Crystal record: PbIn2Se2Te2 (I-4m2)

This crystal was derived from SnSb2Se2Te2 (I-4m2; itself made from GeSb2Te4 by substitution) by replacing Sb by In, then replacing Sn by Pb.

How was it computed?
We optimised the atoms and lattice with plane-wave r2SCAN in VASP, keeping the symmetry. We then ran OFR2 (VASP) on the result. For comparison we relaxed it with PBEsol (VASP) and the machine-learned potential MACE-MPA-0.

Computing times, on virtual CPUs of a shared Intel Xeon server
Method | k-points | One run
r2SCAN (VASP) | 9×9×9 | not given
r2SCAN (GPAW) | 9×9×9 | 4.3 min on 8 CPUs
PBEsol (VASP) | 9×9×9 | not given
OFR2 (VASP) | 9×9×9 | not given
LAK (VASP) | 9×9×9 | not given
HSE06 (VASP) | 8×8×8 | not given
MACE-MPA-0 | n/a | under 1 s on 1 CPU
One run is the wall time to compute the 7-atom cell from scratch, at fixed geometry with those k-points, plus any analysis of its bands, orbitals and charges, which differs between methods. HSE06 (VASP) takes its exact exchange from every second k-point along each axis.

A machine-learned potential finds that this structure, once disturbed, distorts and gains at least 136 meV per atom. OFR2 is an orbital-free form of r2SCAN, made for metals, which takes the density's Laplacian in place of the kinetic energy density. The density of states is a broadened average over interpolated bands, and can be 20% or more from the value at the Fermi level itself. A review of the runs doubts the density of states, as the average over energy may be far from the value at the Fermi level itself, and can even change the other way.

Where are the atoms?
The crystal is tetragonal (I-4m2). Its primitive cell in extended XYZ format, in Å:
7
Lattice="-3.1446 3.1446 5.5312 3.1446 -3.1446 5.5312 3.1446 3.1446 -5.5312" pbc="T T T"
Se 0 0 2.936
Se 0 0 8.126
Pb 0 0 0
In 0 0 5.531
In 3.145 0 2.766
Te 0 3.145 0.007
Te 0 3.145 5.524

What does the calculation predict?
Formation energy (eV/atom): r2SCAN gives −0.373, PBEsol gives −0.225, MACE-MPA-0 gives −0.289
Volume per atom (Å³): r2SCAN gives 31.26, PBEsol gives 29.74, MACE-MPA-0 gives 32.08
Density of states at E_F (states/eV per atom): r2SCAN gives 0.23, PBEsol gives 0.37, OFR2 gives 0.34

It has no band gap in r2SCAN, and the states at the Fermi level are mainly Se p and Te p.

What is known of its stability?
At 0 K, MACE-MPA-0 finds it unstable, with imaginary vibration at the zone centre (down to 107i cm⁻¹).